Relaxed structures: Ba2GeBi5

One point defect at a time was put into Ba2GeBi5: Ge vacancy; Ge-on-Bi antisite (5-fold site). The perfect cell has 32 atoms. Its lattice was held, and the atoms relaxed.

Ba2GeBi5 (I4mm), relaxed in r2SCAN:
{"group": "I4mm", "cell": {"a": 7.092, "c": 10.909}, "sites": [["Ba", "4b", 0, 0.5, 0.0077], ["Bi", "2a", 0, 0, 0.4901], ["Bi", "8c", 0.2464, 0.2464, 0.7587], ["Ge", "2a", 0, 0, 0.9097]]}

Ba2GeBi5 (I4mm), relaxed in PBEsol:
{"group": "I4mm", "cell": {"a": 6.994, "c": 10.559}, "sites": [["Ba", "4b", 0, 0.5, 0.0054], ["Bi", "2a", 0, 0, 0.4982], ["Bi", "8c", 0.2496, 0.2496, 0.7561], ["Ge", "2a", 0, 0, 0.9165]]}

A neutral Ge vacancy in Ba2GeBi5 (I4mm), 32-atom cell, relaxed in r2SCAN (doubtful: the cells may differ in a second way, such as a distortion that only some of them made, so their differences needn't come from the stated change):
{"group": "I4mm", "cell": {"a": 10.03, "c": 21.819}, "sites": [["Ba", "8c", 0.2424, 0.2424, 0.4953], ["Ba", "8c", 0.2496, 0.2496, 0.7478], ["Bi", "2a", 0, 0, 0.2265], ["Bi", "2a", 0, 0, 0.738], ["Bi", "4b", 0, 0.5, 0.0187], ["Bi", "8d", 0, 0.2398, 0.1193], ["Bi", "8d", 0, 0.2514, 0.3703], ["Bi", "8d", 0, 0.2555, 0.8721], ["Bi", "8d", 0, 0.2582, 0.6232], ["Ge", "2a", 0, 0, 0.5529], ["Ge", "4b", 0, 0.5, 0.2961]]}

A neutral Ge vacancy in Ba2GeBi5 (I4mm), 32-atom cell, relaxed in PBEsol:
{"group": "I4mm", "cell": {"a": 9.891, "c": 21.118}, "sites": [["Ba", "8c", 0.2431, 0.2431, 0.497], ["Ba", "8c", 0.25, 0.25, 0.2475], ["Bi", "2a", 0, 0, 0.2407], ["Bi", "2a", 0, 0, 0.7479], ["Bi", "4b", 0, 0.5, 0.0069], ["Bi", "8d", 0, 0.2414, 0.1202], ["Bi", "8d", 0, 0.2486, 0.3703], ["Bi", "8d", 0, 0.2551, 0.8727], ["Bi", "8d", 0, 0.2577, 0.6241], ["Ge", "2a", 0, 0, 0.5492], ["Ge", "4b", 0, 0.5, 0.2901]]}

A neutral Ge-on-Bi antisite (5-fold site) in Ba2GeBi5 (I4mm), 32-atom cell, relaxed in r2SCAN (doubtful: the cells may differ in a second way, such as a distortion that only some of them made, so their differences needn't come from the stated change):
32
Lattice="7.0924 -7.0924 0 7.0924 7.0924 0 -7.0924 0 10.9093" pbc="T T T"
Ge -0.052 -0.052 0.953
Ge 7.073 -0.019 1.004
Bi 5.238 5.238 2.466
Bi 5.382 -5.371 2.639
Bi 1.722 -1.71 2.639
Bi 8.862 1.769 2.59
Bi 5.349 -1.743 2.704
Bi 8.778 -1.74 2.652
Bi 1.691 1.691 2.655
Bi 5.353 1.686 2.652
Ba 10.614 -0.022 5.312
Ba 7.07 3.521 5.312
Ba 3.507 0.082 5.443
Ba 0.083 3.507 5.443
Bi -0.038 -0.038 5.771
Bi 7.056 -0.037 5.852
Ge 3.389 -3.704 6.456
Ge 3.651 3.651 6.503
Bi 1.727 -1.762 8.028
Bi -1.762 1.727 8.028
Bi 1.671 -5.421 8.1
Bi 5.156 -1.937 8.139
Bi -1.62 -1.62 8.096
Bi 5.315 1.791 8.13
Bi 1.791 5.315 8.13
Ge 2.284 2.284 8.228
Bi 3.559 3.559 10.646
Bi 3.592 -3.5 10.721
Ba 3.44 0.033 10.771
Ba 0.033 3.44 10.771
Ba 0.02 -3.549 10.863
Ba -3.549 0.02 10.863

A neutral Ge-on-Bi antisite (5-fold site) in Ba2GeBi5 (I4mm), 32-atom cell, relaxed in PBEsol:
32
Lattice="6.994 -6.994 0 6.994 6.994 0 -6.994 0 10.5588" pbc="T T T"
Ge -0.021 -0.021 0.821
Ge 6.958 -0.036 0.918
Bi 5.213 5.213 2.474
Bi 5.268 -5.284 2.569
Bi 5.229 -1.765 2.633
Bi 8.714 -1.757 2.583
Bi 1.71 -1.726 2.569
Bi 1.717 1.717 2.562
Bi 5.237 1.72 2.583
Bi 8.727 1.733 2.585
Ba 10.476 -0.036 5.206
Ba 6.958 3.482 5.206
Ba 3.46 0.063 5.276
Ba 0.063 3.46 5.276
Bi -0.02 -0.02 5.412
Bi 6.963 -0.032 5.365
Ge 3.441 -3.553 6.144
Ge 3.505 3.505 6.178
Bi 1.731 -5.263 7.845
Bi -1.675 -1.675 7.849
Bi 1.719 -1.73 7.807
Bi -1.73 1.719 7.807
Bi 5.19 -1.804 7.869
Bi 5.217 1.767 7.888
Ge 2.136 2.136 7.943
Bi 1.767 5.217 7.888
Ba 3.396 0.027 10.449
Ba 0.027 3.396 10.449
Ba 0.005 -3.49 10.502
Bi 3.52 -3.474 10.518
Ba -3.49 0.005 10.502
Bi 3.501 3.501 10.502
